Relaxed structures: Sc2Au2SnGe

The amount of Pb in Sc2Au2SnGe was varied, by putting it in place of one Au atom in cells of 24 and 12 atoms. In each cell the atoms and the lattice relaxed.

Pb substituting for Au in Sc2Au2SnGe (P-4m2), 12.5% Pb, relaxed in r2SCAN:
{"group": "Imm2", "cell": {"a": 9.074, "b": 9.098, "c": 12.912}, "sites": [["Au", "2a", 0, 0, 0.3678], ["Au", "2a", 0, 0, 0.8769], ["Au", "2b", 0, 0.5, 0.377], ["Au", "8e", 0.2498, 0.2486, 0.1195], ["Ge", "4d", 0, 0.2229, 0.0111], ["Ge", "4d", 0, 0.2512, 0.498], ["Pb", "2b", 0, 0.5, 0.901], ["Sc", "4c", 0.2164, 0, 0.5096], ["Sc", "4c", 0.2462, 0.5, 0.4979], ["Sc", "4d", 0, 0.2403, 0.7408], ["Sc", "4d", 0, 0.2505, 0.248], ["Sn", "4c", 0.2497, 0.5, 0.2494], ["Sn", "4c", 0.25, 0, 0.2448]]}

Pb substituting for Au in Sc2Au2SnGe (P-4m2), 12.5% Pb, relaxed in PBEsol:
{"group": "Imm2", "cell": {"a": 9.024, "b": 9.035, "c": 12.812}, "sites": [["Au", "2a", 0, 0, 0.3686], ["Au", "2a", 0, 0, 0.8768], ["Au", "2b", 0, 0.5, 0.3774], ["Au", "8e", 0.2494, 0.2509, 0.6192], ["Ge", "4d", 0, 0.2224, 0.012], ["Ge", "4d", 0, 0.2516, 0.4976], ["Pb", "2b", 0, 0.5, 0.9007], ["Sc", "4c", 0.2172, 0, 0.5092], ["Sc", "4c", 0.2466, 0.5, 0.4979], ["Sc", "4d", 0, 0.2412, 0.7409], ["Sc", "4d", 0, 0.2506, 0.2478], ["Sn", "4c", 0.2495, 0.5, 0.2496], ["Sn", "4c", 0.2497, 0, 0.2447]]}

Pb substituting for Au in Sc2Au2SnGe (P-4m2), 25% Pb, relaxed in r2SCAN:
12
Lattice="6.6008 0 0.0891 -0.0891 0 -6.6008 -3.2559 6.3628 3.2559" pbc="T T T"
Au 4.884 1.517 -4.884
Sn -0.057 3.115 -3.288
Sc 3.284 3.091 -3.227
Ge 3.447 0.027 -3.065
Sc 6.3 0.117 -2.955
Pb -1.672 5.206 -1.672
Au 1.628 1.517 -1.628
Sc 3.557 0.117 -0.212
Ge 6.41 0.027 -0.102
Sc -0.028 3.091 -0.028
Sn 3.313 3.115 0.032
Au 1.672 4.513 1.672

Pb substituting for Au in Sc2Au2SnGe (P-4m2), 25% Pb, relaxed in PBEsol:
12
Lattice="6.5169 0 0.0456 -0.0456 0 -6.5169 -3.2357 6.3752 3.2357" pbc="T T T"
Au 4.854 1.518 -4.854
Sn -0.025 3.116 -3.257
Sc 3.27 3.095 -3.202
Ge 3.416 0.06 -3.055
Sc 6.261 0.097 -2.98
Au 1.618 1.518 -1.618
Pb -1.641 5.17 -1.641
Sc 3.491 0.097 -0.21
Ge 6.336 0.06 -0.135
Sc -0.034 3.095 -0.034
Sn 3.26 3.116 0.021
Au 1.641 4.557 1.641
